Relaxed structures from a DFT study of Ni on Pb's site in PbTiO3 (P4mm)

They can include metastable forms and reference structures, such as a clean host or a free molecule. Learned potentials proposed many of the starting structures, and made any amorphous part.

A periodic cell (NiO36Pb11Ti12), relaxed in r2SCAN:
60
Lattice="7.6846 -3.8423 4.4826 3.8423 7.6846 -4.4826 -3.8423 7.6846 4.4826" pbc="T T T"
Ni 3.838 7.682 -2.902
O 3.843 5.826 -2.805
Ti 5.812 5.732 -2.375
O 1.996 1.987 -0.595
O 1.891 5.727 -0.617
O 5.805 5.745 -0.614
O 1.896 9.644 -0.607
Pb -0.014 3.782 0.024
Pb 3.851 3.842 0.031
Pb 7.765 3.844 0.026
Pb -0.011 11.585 0.032
Pb -0.024 7.685 0.058
Pb 3.853 7.7 0.133
Pb 7.691 7.702 0.057
Pb 3.858 11.531 0.064
O 5.77 0.007 1.624
O 3.835 1.896 1.643
O 7.694 1.939 1.642
O 5.756 3.834 1.626
O 3.829 5.745 1.649
O -0.009 5.76 1.636
O -0.004 9.605 1.643
O 1.855 0.002 1.67
O -0.005 1.854 1.672
O 1.884 3.833 1.652
O 9.667 3.847 1.676
O 7.692 5.729 1.656
O 1.904 7.684 1.658
O 5.766 7.68 1.656
O 3.838 9.617 1.661
O 1.89 11.54 1.667
Ti 5.765 1.921 2.079
Ti 9.567 1.876 2.107
Ti 1.962 1.962 2.095
Ti 5.753 5.748 2.09
Ti 1.897 5.762 2.091
Ti 9.564 5.806 2.117
Ti 1.909 9.604 2.098
Ti 5.78 9.62 2.147
O 5.764 1.914 3.837
O 1.902 5.765 3.849
O 5.765 5.755 3.846
O 5.708 -1.835 3.878
O 1.958 1.949 3.855
O -1.84 5.7 3.892
O 5.708 9.543 3.885
O 1.911 9.605 3.857
Pb -0.048 7.668 4.51
Pb 3.841 7.666 4.52
Pb 3.845 3.846 4.601
O 5.782 -0.003 6.146
O 0.001 5.791 6.141
O 5.791 7.691 6.141
O 3.851 1.907 6.165
O 5.782 3.844 6.159
O 1.911 3.856 6.164
O 3.856 5.789 6.156
Ti 5.766 1.934 6.634
Ti 1.947 5.776 6.62
Ti 5.769 5.752 6.63

A periodic cell (NiO36Pb11Ti12, charge +2), relaxed in r2SCAN:
60
Lattice="7.6846 -3.8423 4.4826 3.8423 7.6846 -4.4826 -3.8423 7.6846 4.4826" pbc="T T T"
O 3.766 6.008 -3.057
Ti 5.742 5.753 -2.413
O 5.615 5.849 -0.656
O 2.101 2.031 -0.583
O 1.976 5.69 -0.571
O 1.911 9.751 -0.534
Pb 0.027 3.921 -0.031
Pb 3.891 3.868 -0.002
Pb 7.604 3.82 0.126
Pb -0.003 7.739 0.077
Pb 3.854 7.752 0.09
Pb 7.577 7.768 0.09
Pb -0.023 11.597 0.061
Ni 10.931 3.624 0.291
O 0.53 0.839 1.36
O 1.826 0.092 1.565
O 0.013 5.792 1.583
O 0.005 9.611 1.649
O 3.9 1.908 1.746
O 7.689 1.913 1.66
O 1.767 3.809 1.703
O 5.78 3.867 1.743
O 3.794 5.736 1.681
O 7.578 5.918 1.739
O 1.929 7.727 1.686
O 1.77 11.595 1.724
O 5.804 -0.054 1.842
O 5.666 7.769 1.752
O 3.846 9.743 1.774
O 9.387 3.92 1.978
Ti 2.089 2.014 2.076
Ti 1.899 5.806 2.086
Ti 1.929 9.627 2.13
Ti 5.793 9.715 2.147
Ti 5.808 1.901 2.182
Ti 9.592 1.96 2.152
Ti 5.656 5.795 2.175
Ti 9.353 5.782 2.202
Ti -1.858 9.617 2.169
O 1.916 1.878 3.832
O -1.789 5.691 3.843
O 1.862 5.835 3.846
O 5.81 1.913 3.939
O 5.684 5.783 3.928
O 1.892 9.62 3.901
O 5.934 10.042 3.915
O 6.178 -2.449 3.998
Pb -0.018 3.897 4.524
Pb 0.095 7.626 4.508
Pb 3.934 3.876 4.565
Pb 3.809 7.635 4.633
O 1.952 3.884 6.033
O 5.961 -0.12 6.103
O 3.86 1.847 6.129
O 5.765 3.839 6.188
O 3.866 5.78 6.156
O 5.805 7.74 6.162
O -0.046 5.831 6.288
Ti 5.804 1.924 6.581
Ti 2.057 5.659 6.741

A periodic cell (NiO36Pb11Ti12, charge +2, atomic moments summing to 1.8 μB), relaxed in r2SCAN:
60
Lattice="7.6846 -3.8423 4.4826 3.8423 7.6846 -4.4826 -3.8423 7.6846 4.4826" pbc="T T T"
Ni 3.84 7.681 -3.036
O 3.845 5.838 -2.847
Ti 5.832 5.688 -2.398
O 2.016 2.012 -0.563
O 1.894 5.698 -0.623
O 5.83 5.723 -0.637
O 1.91 9.672 -0.623
Pb 3.87 3.841 0.032
Pb 7.694 3.841 0.011
Pb -0.043 7.684 0.067
Pb 7.669 7.715 0.064
Pb 3.889 11.527 0.074
Pb 3.836 7.703 0.161
O 5.772 0.009 1.624
O -0.002 1.84 1.631
O 5.752 3.83 1.646
O -0.008 5.763 1.638
O 3.827 5.753 1.631
O 1.91 7.687 1.643
O 5.757 7.677 1.629
O -0.002 9.608 1.641
O 3.841 9.608 1.637
O 1.777 0 1.657
O 3.83 1.875 1.65
O 7.698 1.953 1.655
O 1.884 3.845 1.663
O 9.748 3.843 1.661
O 7.694 5.714 1.66
O 1.899 11.53 1.664
Ti 9.553 1.833 2.105
Ti 5.761 1.913 2.092
Ti 1.975 2.006 2.082
Ti 1.895 5.775 2.088
Ti 5.742 5.75 2.09
Ti 9.551 5.855 2.104
Ti 1.904 9.596 2.092
Ti 5.775 9.611 2.157
O 1.957 1.962 3.844
O 5.745 5.809 3.847
O 5.689 -1.786 3.906
O 5.762 1.869 3.852
O -1.824 5.677 3.921
O 1.907 5.775 3.853
O 5.686 9.476 3.895
O 1.923 9.604 3.857
Pb 7.656 -0.008 4.503
Pb 0.009 7.67 4.497
Pb 3.832 7.65 4.532
Pb 7.667 7.699 4.499
Pb 3.85 3.847 4.621
O 0.004 5.814 6.135
O 5.797 7.679 6.147
O 5.785 0.01 6.15
O 3.85 1.902 6.184
O 5.784 3.845 6.198
O 1.911 3.858 6.198
O 3.857 5.791 6.187
Ti 1.949 5.782 6.647
Ti 5.767 1.946 6.659
Ti 5.772 5.743 6.659

A periodic cell (NiO36Pb11Ti12, charge -2), relaxed in r2SCAN:
60
Lattice="7.6846 -3.8423 4.4826 3.8423 7.6846 -4.4826 -3.8423 7.6846 4.4826" pbc="T T T"
O 3.815 5.81 -2.779
Ni 4.042 7.707 -2.702
Ti 5.774 5.788 -2.388
O 1.989 1.965 -0.596
O 1.893 5.773 -0.632
O 5.781 5.771 -0.619
O 1.875 9.631 -0.631
Pb -0.028 3.834 0.048
Pb 3.811 3.847 0.034
Pb 7.671 3.865 0.035
Pb -0.012 7.691 0.022
Pb 3.826 11.543 0.047
Pb 3.846 7.708 0.082
Pb 7.696 7.711 0.078
Pb -0.019 11.554 0.052
O 7.626 1.783 1.612
O 3.872 2.006 1.59
O 1.885 3.86 1.587
O 5.817 3.863 1.638
O 3.834 5.746 1.627
O -0.01 5.777 1.614
O 7.639 5.904 1.615
O 1.901 7.696 1.634
O -0.014 9.602 1.626
O 1.865 11.532 1.64
O 2.148 0.009 1.729
O 5.672 -0.029 1.664
O -0.021 1.91 1.708
O 5.719 7.736 1.652
O 3.829 9.661 1.663
O 9.106 3.846 1.809
Ti 1.944 1.926 2.071
Ti 5.766 1.925 2.074
Ti 9.613 1.992 2.076
Ti 9.615 5.71 2.073
Ti 1.91 5.76 2.058
Ti 5.775 5.785 2.066
Ti 1.903 9.617 2.079
Ti 5.758 9.631 2.154
O 5.772 1.936 3.839
O 1.982 1.988 3.834
O 1.894 5.733 3.817
O 5.796 5.786 3.83
O 1.892 9.6 3.84
O 5.7 -1.9 3.913
O -1.839 5.721 3.885
O 5.689 9.582 3.904
Pb 0.02 7.673 4.511
Pb 3.829 3.835 4.589
Pb 3.868 7.675 4.561
O 5.783 0.027 6.11
O 1.949 3.839 6.141
O 5.755 3.853 6.142
O 0.022 5.665 6.122
O 5.772 7.676 6.113
O 3.844 1.913 6.165
O 3.831 5.789 6.162
Ti 5.762 1.928 6.619
Ti 1.915 5.75 6.645
Ti 5.755 5.766 6.623

A periodic cell (NiO36Pb11Ti12, charge -2, atomic moments summing to 1.9 μB), relaxed in r2SCAN:
60
Lattice="7.6846 -3.8423 4.4826 3.8423 7.6846 -4.4826 -3.8423 7.6846 4.4826" pbc="T T T"
O 3.845 5.707 -2.786
Ni 3.837 7.681 -2.806
Ti 5.787 5.753 -2.391
O 2.003 1.983 -0.594
O 1.897 5.742 -0.626
O 5.804 5.765 -0.622
O 1.903 9.633 -0.618
Pb -0.018 3.805 0.048
Pb 3.844 3.833 0.038
Pb 7.74 3.844 0.047
Pb -0.023 7.683 0.074
Pb 3.856 7.7 0.095
Pb 7.694 7.695 0.068
Pb 3.85 11.538 0.066
Pb -0.001 11.568 0.054
O 5.747 -0.005 1.639
O 3.852 1.935 1.618
O 7.677 1.899 1.629
O 1.926 3.848 1.616
O 5.782 3.843 1.631
O -0.008 5.748 1.629
O 3.841 5.755 1.639
O 7.681 5.772 1.642
O 1.897 7.685 1.642
O -0.004 9.618 1.633
O 1.928 11.525 1.646
O 1.975 0.004 1.681
O -0.002 1.971 1.687
O 9.545 3.843 1.694
O 5.772 7.692 1.657
O 3.847 9.609 1.66
Ti 1.939 1.944 2.076
Ti 5.762 1.924 2.078
Ti 9.589 1.902 2.089
Ti 1.914 5.759 2.079
Ti 5.759 5.759 2.089
Ti 9.588 5.784 2.095
Ti 1.919 9.605 2.091
Ti 5.772 9.614 2.155
O 5.762 1.927 3.845
O 1.955 1.951 3.843
O 1.915 5.744 3.845
O 5.7 -1.852 3.897
O -1.846 5.701 3.895
O 5.76 5.755 3.856
O 5.704 9.547 3.907
O 1.915 9.602 3.858
Pb -0.035 7.675 4.533
Pb 3.843 7.671 4.548
Pb 3.831 3.839 4.603
O 5.749 0.014 6.125
O 0.013 5.748 6.121
O 5.75 7.675 6.122
O 3.845 1.925 6.166
O 1.917 3.846 6.162
O 5.781 3.845 6.151
O 3.844 5.767 6.158
Ti 5.761 1.929 6.625
Ti 1.931 5.764 6.627
Ti 5.765 5.759 6.62

A periodic cell (NiO36Pb11Ti12, charge -1, atomic moments summing to 1 μB), relaxed in r2SCAN:
60
Lattice="7.6846 -3.8423 4.4826 3.8423 7.6846 -4.4826 -3.8423 7.6846 4.4826" pbc="T T T"
O 3.848 5.706 -2.777
Ni 3.841 7.681 -2.795
Ti 5.785 5.755 -2.381
O 1.996 1.988 -0.597
O 1.897 5.739 -0.625
O 5.809 5.758 -0.62
O 1.905 9.629 -0.615
Pb -0.009 3.803 0.05
Pb 3.847 3.836 0.041
Pb 7.742 3.849 0.049
Pb -0.017 7.685 0.074
Pb 3.858 7.7 0.104
Pb 7.698 7.694 0.068
Pb 3.851 11.537 0.066
Pb -0.007 11.569 0.054
O 5.745 -0.005 1.646
O 3.854 1.941 1.628
O 7.678 1.895 1.638
O 5.785 3.845 1.639
O 1.926 3.851 1.626
O -0.006 5.752 1.637
O 3.843 5.756 1.648
O 7.683 5.775 1.648
O 1.903 7.685 1.648
O -0.002 9.614 1.642
O 1.98 0.005 1.693
O 0.001 1.971 1.697
O 9.546 3.842 1.703
O 5.772 7.693 1.662
O 3.847 9.607 1.666
O 1.931 11.523 1.654
Ti 1.94 1.94 2.088
Ti 5.764 1.923 2.088
Ti 9.593 1.906 2.097
Ti 1.914 5.758 2.087
Ti 5.766 5.76 2.094
Ti 9.596 5.782 2.106
Ti 1.919 9.61 2.098
Ti 5.777 9.617 2.158
O 5.762 1.928 3.847
O 1.959 1.952 3.848
O 1.914 5.748 3.844
O 5.702 -1.855 3.895
O -1.843 5.709 3.895
O 5.768 5.757 3.853
O 5.712 9.547 3.901
O 1.919 9.606 3.856
Pb -0.035 7.671 4.533
Pb 3.845 7.674 4.548
Pb 3.835 3.84 4.602
O 5.751 0.015 6.138
O 0.015 5.746 6.127
O 5.754 7.672 6.125
O 3.848 1.923 6.17
O 1.915 3.844 6.167
O 5.782 3.845 6.154
O 3.844 5.77 6.162
Ti 5.763 1.93 6.633
Ti 1.933 5.763 6.633
Ti 5.764 5.76 6.625

A periodic cell (NiO36Pb11Ti12, charge +1, atomic moments summing to 1 μB), relaxed in r2SCAN:
60
Lattice="7.6846 -3.8423 4.4826 3.8423 7.6846 -4.4826 -3.8423 7.6846 4.4826" pbc="T T T"
Ni 3.841 7.683 -3.039
O 3.846 5.841 -2.846
Ti 5.839 5.685 -2.397
O 2.004 1.992 -0.572
O 1.896 5.72 -0.635
O 5.817 5.734 -0.639
O 1.905 9.645 -0.628
Pb 3.856 3.845 0.017
Pb 7.694 3.844 0.008
Pb 7.681 7.715 0.046
Pb -0.035 7.683 0.064
Pb 3.878 11.528 0.055
Pb 3.857 7.702 0.174
O 5.779 0.01 1.638
O -0.003 1.84 1.631
O 5.746 3.83 1.628
O -0.009 5.764 1.642
O 1.915 7.686 1.65
O 0 9.602 1.643
O 1.776 0.002 1.657
O 3.829 1.876 1.652
O 7.698 1.96 1.657
O 1.878 3.845 1.657
O 9.748 3.844 1.653
O 7.692 5.704 1.667
O 3.826 5.753 1.651
O 5.766 7.675 1.661
O 3.839 9.603 1.659
O 1.891 11.529 1.661
Ti 9.549 1.832 2.095
Ti 5.762 1.92 2.093
Ti 1.98 2.008 2.084
Ti 5.742 5.743 2.101
Ti 1.894 5.776 2.097
Ti 9.544 5.854 2.102
Ti 1.907 9.594 2.103
Ti 5.778 9.622 2.174
O 1.948 1.946 3.839
O 5.762 1.912 3.849
O 5.702 -1.835 3.907
O -1.838 5.706 3.917
O 1.897 5.782 3.857
O 5.759 5.758 3.856
O 5.703 9.537 3.911
O 1.914 9.601 3.863
Pb 7.655 -0.012 4.486
Pb 0.024 7.667 4.493
Pb 3.835 7.651 4.515
Pb 7.668 7.702 4.489
Pb 3.848 3.845 4.624
O 0.003 5.817 6.14
O 5.801 7.679 6.146
O 5.786 0.01 6.158
O 3.848 1.906 6.188
O 5.781 3.845 6.178
O 1.903 3.858 6.183
O 3.857 5.789 6.187
Ti 5.765 1.951 6.659
Ti 5.773 5.74 6.654
Ti 1.953 5.773 6.65

A periodic cell (NiO69Pb22Ti23), relaxed in r2SCAN:
115
Lattice="-11.5269 3.8423 0 0 -11.5269 4.4826 -3.8423 7.6846 8.9651" pbc="T T T"
Ni -11.52 3.846 1.582
O -3.837 -1.887 1.681
O -9.627 0.005 1.684
O -5.764 0.013 1.671
O -1.85 0.006 1.683
O -7.683 1.949 1.68
O -3.829 1.903 1.681
O -11.522 1.99 1.684
O -9.664 3.846 1.682
Ti -1.954 -1.955 2.124
Ti -9.615 -1.931 2.125
Ti -5.772 -1.901 2.123
Ti -9.563 1.888 2.128
Ti -5.756 1.927 2.125
Ti -1.949 1.965 2.133
O -5.77 -5.764 3.889
O -1.9 -5.779 3.883
O -9.53 -5.694 3.919
O -9.613 -1.935 3.884
O -5.762 -1.908 3.881
O -1.939 -1.938 3.881
O -9.581 1.905 3.885
O -5.759 1.922 3.883
O -1.933 1.943 3.89
O -9.577 5.781 3.887
Pb -7.736 -7.684 4.538
Pb -11.523 -3.902 4.536
Pb -3.848 -7.674 4.552
Pb -7.672 -3.834 4.559
Pb -3.84 -3.839 4.585
Pb -11.518 -0.006 4.582
Pb -7.675 0.001 4.596
Pb -3.842 0.005 4.592
Pb -11.518 3.849 4.632
Pb -7.665 3.853 4.599
Pb -3.836 3.863 4.606
O -5.748 -7.687 6.153
O -1.887 -7.684 6.165
O -11.519 -5.824 6.167
O -7.677 -5.788 6.165
O -3.824 -5.769 6.155
O -9.621 -3.842 6.166
O -5.76 -3.849 6.159
O -1.915 -3.839 6.154
O -11.518 -1.915 6.152
O -7.684 -1.927 6.168
O -3.84 -1.927 6.16
O -9.597 0.004 6.166
O -5.756 0.001 6.17
O -11.521 1.918 6.172
O -7.677 1.92 6.173
O -3.838 1.927 6.171
O -13.451 3.846 6.175
O -9.591 3.846 6.177
O -5.762 3.847 6.172
O -11.519 5.772 6.181
O -7.674 5.767 6.172
O -13.442 7.691 6.175
Ti -5.74 -5.773 6.608
Ti -1.903 -5.752 6.61
Ti -9.558 -5.722 6.613
Ti -9.608 -1.911 6.618
Ti -5.76 -1.927 6.617
Ti -1.92 -1.921 6.618
Ti -9.598 1.923 6.626
Ti -5.756 1.928 6.626
Ti -13.446 5.775 6.626
Ti -9.589 5.773 6.626
Ti -5.748 5.774 6.668
O -5.747 -5.769 8.365
O -13.438 -1.914 8.367
O -9.607 -1.921 8.375
O -5.754 -1.933 8.374
O -13.449 1.912 8.374
O -9.599 1.924 8.384
O -5.756 1.938 8.383
O -5.825 5.703 8.409
O -13.45 5.781 8.384
O -9.581 5.776 8.385
O -13.373 9.546 8.407
Pb -7.687 3.841 9.046
Pb -3.839 3.903 9.023
Pb -11.509 7.684 9.037
Pb -7.613 7.692 9.02
Pb -11.527 -3.827 9.085
Pb -7.662 -3.839 9.086
Pb -3.836 -3.842 9.111
Pb -11.531 0.003 9.08
Pb -7.672 -0.007 9.078
Pb -3.838 -0.008 9.068
Pb -11.533 3.837 9.077
O -9.596 0.006 10.649
O -5.757 -0.002 10.642
O -11.521 1.93 10.647
O -3.838 1.92 10.631
O -13.444 3.839 10.643
O -5.734 3.848 10.649
O -9.599 3.855 10.649
O -11.533 5.775 10.644
O -3.834 -5.771 10.682
O -9.596 -3.837 10.655
O -5.768 -3.84 10.678
O -11.519 -1.92 10.652
O -7.676 -1.915 10.651
O -3.834 -1.907 10.674
O -13.426 0.002 10.676
O -7.674 1.931 10.651
Ti -13.445 -1.909 11.149
Ti -9.596 -1.915 11.101
Ti -5.746 -1.926 11.141
Ti -13.447 1.914 11.143
Ti -9.6 1.93 11.096
Ti -5.748 1.911 11.089
O -9.597 -1.914 12.86
O -5.821 -1.851 12.882

A periodic cell (NiO69Pb22Ti23, charge -1, atomic moments summing to 1 μB), relaxed in r2SCAN:
115
Lattice="-11.5269 3.8423 0 0 -11.5269 4.4826 -3.8423 7.6846 8.9651" pbc="T T T"
O -3.845 -1.939 1.684
O -9.586 -0.007 1.69
O -5.746 0.003 1.691
O -1.978 0.004 1.742
O -11.521 1.865 1.741
O -7.671 1.91 1.686
O -3.845 1.943 1.687
Ni -11.525 3.844 1.7
O -9.544 3.847 1.739
Ti -9.604 -1.918 2.141
Ti -5.755 -1.912 2.134
Ti -1.929 -1.932 2.136
Ti -9.587 1.912 2.141
Ti -5.757 1.927 2.137
Ti -1.928 1.94 2.143
O -5.767 -5.757 3.897
O -1.913 -5.759 3.896
O -9.549 -5.706 3.939
O -9.605 -1.916 3.899
O -5.748 -1.909 3.894
O -1.939 -1.939 3.898
O -9.581 1.906 3.903
O -5.759 1.924 3.9
O -1.935 1.942 3.905
O -9.583 5.782 3.905
Pb -7.739 -7.681 4.584
Pb -3.848 -7.68 4.584
Pb -11.528 -3.894 4.58
Pb -7.682 -3.836 4.582
Pb -3.841 -3.837 4.592
Pb -11.524 -0.006 4.591
Pb -7.676 0.004 4.595
Pb -3.836 0.01 4.591
Pb -11.521 3.849 4.612
Pb -7.671 3.854 4.599
Pb -3.839 3.862 4.607
O -5.77 -7.677 6.174
O -1.93 -7.671 6.171
O -3.839 -5.752 6.167
O -11.524 -5.703 6.22
O -7.673 -5.737 6.172
O -9.59 -3.829 6.169
O -5.754 -3.834 6.17
O -1.92 -3.84 6.165
O -11.524 -1.918 6.17
O -7.678 -1.908 6.176
O -3.838 -1.918 6.168
O -9.6 0.001 6.165
O -5.753 0.003 6.171
O -11.525 1.912 6.177
O -7.679 1.919 6.176
O -3.839 1.93 6.175
O -13.455 3.844 6.181
O -9.589 3.842 6.18
O -5.76 3.846 6.181
O -11.523 5.778 6.183
O -7.677 5.768 6.183
O -13.448 7.69 6.183
Ti -5.758 -5.759 6.618
Ti -1.917 -5.76 6.619
Ti -9.588 -5.745 6.627
Ti -9.605 -1.919 6.624
Ti -5.758 -1.919 6.623
Ti -1.921 -1.922 6.628
Ti -9.602 1.918 6.629
Ti -5.757 1.925 6.63
Ti -13.446 5.77 6.635
Ti -9.596 5.766 6.635
Ti -5.751 5.773 6.68
O -5.759 -5.759 8.378
O -13.447 -1.917 8.379
O -9.607 -1.923 8.383
O -5.754 -1.923 8.381
O -13.45 1.915 8.384
O -9.609 1.913 8.384
O -5.758 1.919 8.386
O -5.811 5.711 8.424
O -13.444 5.762 8.39
O -9.595 5.759 8.388
O -13.385 9.558 8.422
Pb -11.529 -3.832 9.087
Pb -7.669 -3.841 9.089
Pb -3.842 -3.841 9.125
Pb -11.541 -0.001 9.089
Pb -7.678 -0.01 9.087
Pb -3.838 -0.005 9.089
Pb -11.533 3.834 9.089
Pb -7.681 3.841 9.066
Pb -3.837 3.899 9.067
Pb -11.513 7.687 9.07
Pb -7.62 7.691 9.065
O -3.839 -5.77 10.688
O -9.597 -3.84 10.661
O -5.773 -3.842 10.688
O -11.526 -1.921 10.661
O -7.681 -1.916 10.661
O -3.84 -1.909 10.685
O -13.434 0.001 10.684
O -9.609 0 10.656
O -5.758 -0.002 10.658
O -11.529 1.921 10.661
O -7.684 1.911 10.657
O -3.838 1.924 10.654
O -13.446 3.84 10.66
O -9.608 3.841 10.655
O -5.771 3.833 10.65
O -11.521 5.757 10.655
Ti -9.603 -1.919 11.113
Ti -9.605 1.925 11.107
Ti -5.757 1.921 11.103
Ti -13.45 -1.912 11.162
Ti -5.753 -1.926 11.157
Ti -13.454 1.915 11.161
O -9.603 -1.918 12.867
O -5.816 -1.865 12.901

A periodic cell (NiO36Pb11Ti12), relaxed in HSE06:
60
Lattice="7.6846 -3.8423 4.4826 3.8423 7.6846 -4.4826 -3.8423 7.6846 4.4826" pbc="T T T"
Ni 3.839 7.684 -2.955
O 3.842 5.83 -2.807
Ti 5.808 5.732 -2.369
O 1.991 1.982 -0.634
O 1.89 5.725 -0.649
O 5.805 5.741 -0.648
O 1.898 9.644 -0.641
Pb -0.013 3.783 0.065
Pb 3.856 3.849 0.072
Pb 7.766 3.845 0.066
Pb -0.019 7.685 0.104
Pb 7.685 7.701 0.095
Pb 3.859 11.527 0.1
Pb -0.01 11.588 0.07
Pb 3.852 7.698 0.167
O 5.769 0.008 1.625
O 3.833 1.899 1.641
O 7.694 1.939 1.642
O 1.891 3.832 1.649
O 5.756 3.834 1.63
O -0.005 5.76 1.639
O 3.832 5.752 1.647
O -0.001 9.607 1.642
O 1.852 0 1.668
O -0.003 1.854 1.67
O 9.67 3.845 1.673
O 7.694 5.731 1.655
O 1.912 7.685 1.655
O 5.764 7.678 1.651
O 3.837 9.611 1.655
O 1.894 11.54 1.662
Ti 5.764 1.921 2.091
Ti 9.568 1.879 2.116
Ti 1.959 1.96 2.102
Ti 5.756 5.746 2.101
Ti 1.9 5.76 2.098
Ti 9.567 5.804 2.123
Ti 1.908 9.606 2.107
Ti 5.778 9.618 2.15
O 5.712 -1.845 3.844
O 1.956 1.949 3.823
O 5.763 1.911 3.809
O 1.904 5.761 3.818
O 5.765 5.755 3.817
O 1.91 9.608 3.826
O -1.847 5.708 3.855
O 5.717 9.554 3.851
Pb -0.053 7.672 4.549
Pb 3.846 3.845 4.638
Pb 3.834 7.667 4.561
O 5.781 -0.008 6.14
O -0.005 5.789 6.135
O 5.788 7.695 6.133
O 3.849 1.907 6.16
O 5.779 3.843 6.159
O 1.91 3.853 6.16
O 3.851 5.787 6.154
Ti 5.768 1.931 6.635
Ti 1.942 5.775 6.623
Ti 5.77 5.756 6.629

A periodic cell (NiO36Pb11Ti12, charge -1, net moment 1 μB), relaxed in HSE06:
60
Lattice="7.6846 -3.8423 4.4826 3.8423 7.6846 -4.4826 -3.8423 7.6846 4.4826" pbc="T T T"
Ni 3.841 7.682 -2.865
O 3.846 5.686 -2.763
Ti 5.782 5.756 -2.375
O 1.899 5.744 -0.656
O 5.804 5.76 -0.655
O 1.984 1.979 -0.629
O 1.909 9.626 -0.649
Pb -0.011 3.8 0.088
Pb 3.853 3.844 0.077
Pb 7.749 3.852 0.087
Pb -0.013 7.686 0.113
Pb 3.859 7.701 0.136
Pb 7.692 7.695 0.104
Pb 3.852 11.533 0.104
Pb -0.007 11.574 0.097
O 5.744 -0.005 1.646
O 3.855 1.945 1.62
O 7.676 1.895 1.632
O 5.786 3.848 1.638
O 1.935 3.852 1.62
O -0.002 5.752 1.641
O 3.848 5.763 1.641
O 7.682 5.78 1.642
O 1.911 7.685 1.643
O 0 9.615 1.648
O 1.935 11.519 1.648
O 2.001 0.003 1.705
O 0 1.995 1.71
O 9.526 3.844 1.717
O 5.771 7.693 1.656
O 3.848 9.602 1.661
Ti 1.938 1.937 2.091
Ti 5.764 1.925 2.092
Ti 9.595 1.91 2.107
Ti 1.917 5.757 2.093
Ti 5.768 5.76 2.103
Ti 9.598 5.78 2.113
Ti 1.921 9.61 2.109
Ti 5.776 9.615 2.165
O 5.759 1.931 3.811
O 1.958 1.953 3.811
O 1.921 5.742 3.811
O 5.769 5.754 3.822
O 1.92 9.607 3.827
O 5.708 -1.865 3.859
O -1.856 5.714 3.86
O 5.724 9.558 3.87
Pb 3.837 3.839 4.636
Pb -0.043 7.67 4.572
Pb 3.839 7.674 4.588
O 5.747 0.014 6.131
O 0.012 5.742 6.12
O 5.746 7.673 6.122
O 3.846 1.925 6.166
O 1.916 3.84 6.164
O 5.78 3.844 6.155
O 3.839 5.766 6.161
Ti 5.764 1.927 6.636
Ti 1.928 5.762 6.635
Ti 5.763 5.76 6.63

A periodic cell (NiO36Pb11Ti12, charge -2), relaxed in HSE06:
60
Lattice="7.6846 -3.8423 4.4826 3.8423 7.6846 -4.4826 -3.8423 7.6846 4.4826" pbc="T T T"
O 3.81 5.803 -2.761
Ni 4.05 7.707 -2.693
Ti 5.765 5.804 -2.38
O 1.889 5.778 -0.663
O 5.776 5.783 -0.652
O 1.883 9.619 -0.66
O 1.987 1.97 -0.639
Pb -0.031 3.835 0.082
Pb 3.821 3.854 0.068
Pb 7.658 3.865 0.055
Pb -0.006 7.695 0.062
Pb 3.847 7.711 0.096
Pb 7.696 7.705 0.116
Pb 3.826 11.54 0.09
Pb -0.02 11.551 0.088
O 7.622 1.795 1.606
O 3.873 2.009 1.585
O 1.889 3.854 1.581
O 5.816 3.864 1.636
O 3.837 5.746 1.627
O -0.007 5.774 1.614
O 7.637 5.893 1.61
O 1.907 7.694 1.633
O -0.013 9.604 1.624
O 1.862 11.536 1.631
O 2.174 0.008 1.726
O 5.674 -0.028 1.655
O -0.025 1.917 1.721
O 5.72 7.732 1.66
O 3.827 9.66 1.661
O 9.109 3.845 1.782
Ti 1.937 1.908 2.076
Ti 5.765 1.927 2.079
Ti 9.617 2.011 2.087
Ti 9.623 5.691 2.088
Ti 1.914 5.758 2.064
Ti 5.777 5.784 2.084
Ti 1.902 9.62 2.086
Ti 5.756 9.627 2.163
O 5.77 1.94 3.805
O 1.973 1.985 3.8
O -1.849 5.722 3.847
O 1.901 5.726 3.782
O 5.789 5.777 3.807
O 1.885 9.599 3.806
O 5.698 -1.898 3.87
O 5.699 9.587 3.874
Pb 0.018 7.673 4.544
Pb 3.828 3.833 4.625
Pb 3.865 7.682 4.601
O 5.782 0.019 6.107
O 1.949 3.836 6.142
O 5.754 3.85 6.142
O 0.019 5.668 6.113
O 5.772 7.683 6.108
O 3.842 1.916 6.168
O 3.829 5.79 6.162
Ti 5.763 1.923 6.62
Ti 1.909 5.751 6.64
Ti 5.757 5.77 6.619

A periodic cell (NiO36Pb11Ti12, charge +1, net moment 1 μB), relaxed in HSE06:
60
Lattice="7.6846 -3.8423 4.4826 3.8423 7.6846 -4.4826 -3.8423 7.6846 4.4826" pbc="T T T"
Ni 3.84 7.682 -3.047
O 3.845 5.855 -2.858
Ti 5.835 5.689 -2.391
O 1.893 5.711 -0.664
O 5.816 5.712 -0.67
O 1.902 9.656 -0.66
O 1.991 1.978 -0.615
Pb -0.026 3.817 0.04
Pb 7.697 3.845 0.045
Pb -0.017 11.56 0.042
Pb 3.852 3.863 0.054
Pb -0.025 7.687 0.106
Pb 7.669 7.725 0.087
Pb 3.882 11.512 0.086
Pb 3.856 7.703 0.188
O 5.782 0.014 1.625
O -0.004 1.826 1.617
O 3.825 1.875 1.649
O 5.741 3.83 1.622
O -0.005 5.768 1.643
O 3.828 5.756 1.648
O 0.004 9.6 1.646
O 1.761 0 1.665
O 7.7 1.963 1.656
O 1.883 3.841 1.655
O 9.761 3.843 1.665
O 7.695 5.705 1.664
O 1.92 7.687 1.652
O 5.766 7.672 1.656
O 3.839 9.604 1.656
O 1.896 11.532 1.659
Ti 9.548 1.839 2.102
Ti 5.759 1.919 2.095
Ti 1.98 2.002 2.087
Ti 5.745 5.742 2.106
Ti 1.894 5.772 2.102
Ti 9.545 5.847 2.107
Ti 1.904 9.599 2.107
Ti 5.78 9.624 2.168
O 5.76 1.908 3.813
O 1.951 1.959 3.807
O 1.898 5.786 3.825
O 5.76 5.754 3.822
O 1.914 9.607 3.832
O 5.714 -1.84 3.86
O -1.848 5.717 3.872
O 5.722 9.552 3.868
Pb 0.018 7.668 4.521
Pb 3.833 7.646 4.554
Pb 3.851 3.847 4.654
O 5.785 0.001 6.146
O -0.006 5.818 6.139
O 5.8 7.686 6.139
O 3.847 1.907 6.172
O 5.777 3.843 6.169
O 1.9 3.859 6.176
O 3.855 5.788 6.173
Ti 5.773 5.744 6.649
Ti 1.952 5.775 6.642
Ti 5.768 1.946 6.653
